Relaxed structures: VRu

A uniaxial stress strained VRu along [111]. Positive strain is tensile. The atoms and the rest of the lattice relaxed, so that the only stress is the imposed one.

VRu (Pm-3m), relaxed in AM05 (VASP):
{"group": "Pm-3m", "cell": {"a": 2.966}, "sites": [["Ru", "1b", 0.5, 0.5, 0.5], ["V", "1a", 0, 0, 0]]}

VRu (Pm-3m), relaxed in SCAN (VASP):
{"group": "Pm-3m", "cell": {"a": 2.975}, "sites": [["Ru", "1b", 0.5, 0.5, 0.5], ["V", "1a", 0, 0, 0]]}

VRu (Pm-3m), -1.2% uniaxial strain along [111], relaxed in r2SCAN (our DFT code):
{"group": "R-3m", "cell": {"a": 4.24, "c": 5.11}, "sites": [["Ru", "3b", 0, 0, 0.5], ["V", "3a", 0, 0, 0]]}

VRu (Pm-3m), -1.2% uniaxial strain along [111], relaxed in PBEsol (GPAW):
{"group": "R-3m", "cell": {"a": 4.224, "c": 5.091}, "sites": [["Ru", "3b", 0, 0, 0.5], ["V", "3a", 0, 0, 0]]}

VRu (Pm-3m), -1.2% uniaxial strain along [111], relaxed in AM05 (VASP):
{"group": "R-3m", "cell": {"a": 4.21, "c": 5.075}, "sites": [["Ru", "3b", 0, 0, 0.5], ["V", "3a", 0, 0, 0]]}

VRu (Pm-3m), -1.2% uniaxial strain along [111], relaxed in mBEEF (VASP):
{"group": "R-3m", "cell": {"a": 4.23, "c": 5.099}, "sites": [["Ru", "3b", 0, 0, 0.5], ["V", "3a", 0, 0, 0]]}

VRu (Pm-3m), -1.2% uniaxial strain along [111], relaxed in SCAN (VASP):
{"group": "R-3m", "cell": {"a": 4.228, "c": 5.091}, "sites": [["Ru", "3b", 0, 0, 0.5], ["V", "3a", 0, 0, 0]]}

VRu (Pm-3m), -1.2% uniaxial strain along [111], relaxed in HSE06 (our DFT code):
{"group": "R-3m", "cell": {"a": 4.221, "c": 5.081}, "sites": [["Ru", "3b", 0, 0, 0.5], ["V", "3a", 0, 0, 0]]}

VRu (Pm-3m), -1.2% uniaxial strain along [111], relaxed in LDA (SIESTA):
{"group": "R-3m", "cell": {"a": 4.199, "c": 5.059}, "sites": [["Ru", "3b", 0, 0, 0.5], ["V", "3a", 0, 0, 0]]}

VRu (Pm-3m), +1.2% uniaxial strain along [111], relaxed in r2SCAN (our DFT code):
{"group": "R-3m", "cell": {"a": 4.207, "c": 5.234}, "sites": [["Ru", "3b", 0, 0, 0.5], ["V", "3a", 0, 0, 0]]}

VRu (Pm-3m), +1.2% uniaxial strain along [111], relaxed in PBEsol (GPAW):
{"group": "R-3m", "cell": {"a": 4.191, "c": 5.214}, "sites": [["Ru", "3b", 0, 0, 0.5], ["V", "3a", 0, 0, 0]]}

VRu (Pm-3m), +1.2% uniaxial strain along [111], relaxed in AM05 (VASP):
{"group": "R-3m", "cell": {"a": 4.178, "c": 5.198}, "sites": [["Ru", "3b", 0, 0, 0.5], ["V", "3a", 0, 0, 0]]}

VRu (Pm-3m), +1.2% uniaxial strain along [111], relaxed in mBEEF (VASP):
{"group": "R-3m", "cell": {"a": 4.198, "c": 5.223}, "sites": [["Ru", "3b", 0, 0, 0.5], ["V", "3a", 0, 0, 0]]}

VRu (Pm-3m), +1.2% uniaxial strain along [111], relaxed in SCAN (VASP):
{"group": "R-3m", "cell": {"a": 4.187, "c": 5.215}, "sites": [["Ru", "3b", 0, 0, 0.5], ["V", "3a", 0, 0, 0]]}

VRu (Pm-3m), +1.2% uniaxial strain along [111], relaxed in HSE06 (our DFT code):
{"group": "R-3m", "cell": {"a": 4.18, "c": 5.205}, "sites": [["Ru", "3b", 0, 0, 0.5], ["V", "3a", 0, 0, 0]]}

VRu (Pm-3m), +1.2% uniaxial strain along [111], relaxed in LDA (SIESTA):
{"group": "R-3m", "cell": {"a": 4.164, "c": 5.182}, "sites": [["Ru", "3b", 0, 0, 0.5], ["V", "3a", 0, 0, 0]]}

VRu (Pm-3m), +2.4% uniaxial strain along [111], relaxed in r2SCAN (our DFT code):
{"group": "R-3m", "cell": {"a": 4.191, "c": 5.296}, "sites": [["Ru", "3b", 0, 0, 0.5], ["V", "3a", 0, 0, 0]]}

VRu (Pm-3m), +2.4% uniaxial strain along [111], relaxed in PBEsol (GPAW):
{"group": "R-3m", "cell": {"a": 4.176, "c": 5.276}, "sites": [["Ru", "3b", 0, 0, 0.5], ["V", "3a", 0, 0, 0]]}

VRu (Pm-3m), +2.4% uniaxial strain along [111], relaxed in AM05 (VASP):
{"group": "R-3m", "cell": {"a": 4.163, "c": 5.26}, "sites": [["Ru", "3b", 0, 0, 0.5], ["V", "3a", 0, 0, 0]]}

VRu (Pm-3m), +2.4% uniaxial strain along [111], relaxed in mBEEF (VASP):
{"group": "R-3m", "cell": {"a": 4.183, "c": 5.285}, "sites": [["Ru", "3b", 0, 0, 0.5], ["V", "3a", 0, 0, 0]]}

VRu (Pm-3m), +2.4% uniaxial strain along [111], relaxed in SCAN (VASP):
{"group": "R-3m", "cell": {"a": 4.169, "c": 5.277}, "sites": [["Ru", "3b", 0, 0, 0.5], ["V", "3a", 0, 0, 0]]}

VRu (Pm-3m), +2.4% uniaxial strain along [111], relaxed in HSE06 (our DFT code):
{"group": "R-3m", "cell": {"a": 4.164, "c": 5.266}, "sites": [["Ru", "3b", 0, 0, 0.5], ["V", "3a", 0, 0, 0]]}

VRu (Pm-3m), +2.4% uniaxial strain along [111], relaxed in LDA (SIESTA):
{"group": "R-3m", "cell": {"a": 4.149, "c": 5.244}, "sites": [["Ru", "3b", 0, 0, 0.5], ["V", "3a", 0, 0, 0]]}

VRu (Pm-3m), +2.4% uniaxial strain along [111], other dimensions held, relaxed in r2SCAN (our DFT code):
{"group": "R-3m", "cell": {"a": 4.223, "c": 5.296}, "sites": [["Ru", "3b", 0, 0, 0.5], ["V", "3a", 0, 0, 0]]}

VRu (Pm-3m), +2.4% uniaxial strain along [111], other dimensions held, relaxed in PBEsol (GPAW):
{"group": "R-3m", "cell": {"a": 4.207, "c": 5.276}, "sites": [["Ru", "3b", 0, 0, 0.5], ["V", "3a", 0, 0, 0]]}

VRu (Pm-3m), +2.4% uniaxial strain along [111], other dimensions held, relaxed in AM05 (VASP):
{"group": "R-3m", "cell": {"a": 4.194, "c": 5.26}, "sites": [["Ru", "3b", 0, 0, 0.5], ["V", "3a", 0, 0, 0]]}

VRu (Pm-3m), +2.4% uniaxial strain along [111], other dimensions held, relaxed in mBEEF (VASP):
{"group": "R-3m", "cell": {"a": 4.214, "c": 5.285}, "sites": [["Ru", "3b", 0, 0, 0.5], ["V", "3a", 0, 0, 0]]}

VRu (Pm-3m), +2.4% uniaxial strain along [111], other dimensions held, relaxed in SCAN (VASP):
{"group": "R-3m", "cell": {"a": 4.208, "c": 5.277}, "sites": [["Ru", "3b", 0, 0, 0.5], ["V", "3a", 0, 0, 0]]}

VRu (Pm-3m), +2.4% uniaxial strain along [111], other dimensions held, relaxed in HSE06 (our DFT code):
{"group": "R-3m", "cell": {"a": 4.199, "c": 5.266}, "sites": [["Ru", "3b", 0, 0, 0.5], ["V", "3a", 0, 0, 0]]}

VRu (Pm-3m), +2.4% uniaxial strain along [111], other dimensions held, relaxed in LDA (SIESTA):
{"group": "R-3m", "cell": {"a": 4.181, "c": 5.244}, "sites": [["Ru", "3b", 0, 0, 0.5], ["V", "3a", 0, 0, 0]]}
